Relaxed structures: Zn3S2Te

In Zn3S2Te, every Zn atom was replaced by Cd or Hg. Each began in the structure of Zn3S2Te, and the atoms and the lattice relaxed within its symmetry.

Zn3S2Te (R3m), relaxed in PBEsol (our DFT code):
{"group": "R3m", "cell": {"a": 3.955, "c": 29.213}, "sites": [["S", "3a", 0, 0, 0.4757], ["S", "3a", 0, 0, 0.9124], ["Te", "3a", 0, 0, 0.696], ["Zn", "3a", 0, 0, 0.5556], ["Zn", "3a", 0, 0, 0.7856], ["Zn", "3a", 0, 0, 0.9914]]}

Zn3S2Te (R3m), relaxed in vdW-DF3-opt1 (Quantum ESPRESSO):
{"group": "R3m", "cell": {"a": 3.963, "c": 29.309}, "sites": [["S", "3a", 0, 0, 0.4758], ["S", "3a", 0, 0, 0.9124], ["Te", "3a", 0, 0, 0.696], ["Zn", "3a", 0, 0, 0.5555], ["Zn", "3a", 0, 0, 0.7856], ["Zn", "3a", 0, 0, 0.9913]]}

Cd3S2Te (R3m), relaxed in r2SCAN (our DFT code):
{"group": "R3m", "cell": {"a": 4.319, "c": 31.703}, "sites": [["Cd", "3a", 0, 0, 0.5558], ["Cd", "3a", 0, 0, 0.7857], ["Cd", "3a", 0, 0, 0.9919], ["S", "3a", 0, 0, 0.4752], ["S", "3a", 0, 0, 0.9118], ["Te", "3a", 0, 0, 0.6962]]}

Cd3S2Te (R3m), relaxed in PBEsol (our DFT code):
{"group": "R3m", "cell": {"a": 4.273, "c": 31.457}, "sites": [["Cd", "3a", 0, 0, 0.5558], ["Cd", "3a", 0, 0, 0.7856], ["Cd", "3a", 0, 0, 0.9918], ["S", "3a", 0, 0, 0.4752], ["S", "3a", 0, 0, 0.9119], ["Te", "3a", 0, 0, 0.6964]]}

Cd3S2Te (R3m), relaxed in vdW-DF3-opt1 (Quantum ESPRESSO):
{"group": "R3m", "cell": {"a": 4.294, "c": 31.662}, "sites": [["Cd", "3a", 0, 0, 0.0083], ["Cd", "3a", 0, 0, 0.2143], ["Cd", "3a", 0, 0, 0.4443], ["S", "3a", 0, 0, 0.0881], ["S", "3a", 0, 0, 0.5247], ["Te", "3a", 0, 0, 0.3035]]}

Hg3S2Te (R3m), relaxed in PBEsol (our DFT code):
{"group": "R3m", "cell": {"a": 4.295, "c": 31.82}, "sites": [["Hg", "3a", 0, 0, 0.0083], ["Hg", "3a", 0, 0, 0.2152], ["Hg", "3a", 0, 0, 0.4442], ["S", "3a", 0, 0, 0.0875], ["S", "3a", 0, 0, 0.5246], ["Te", "3a", 0, 0, 0.3035]]}
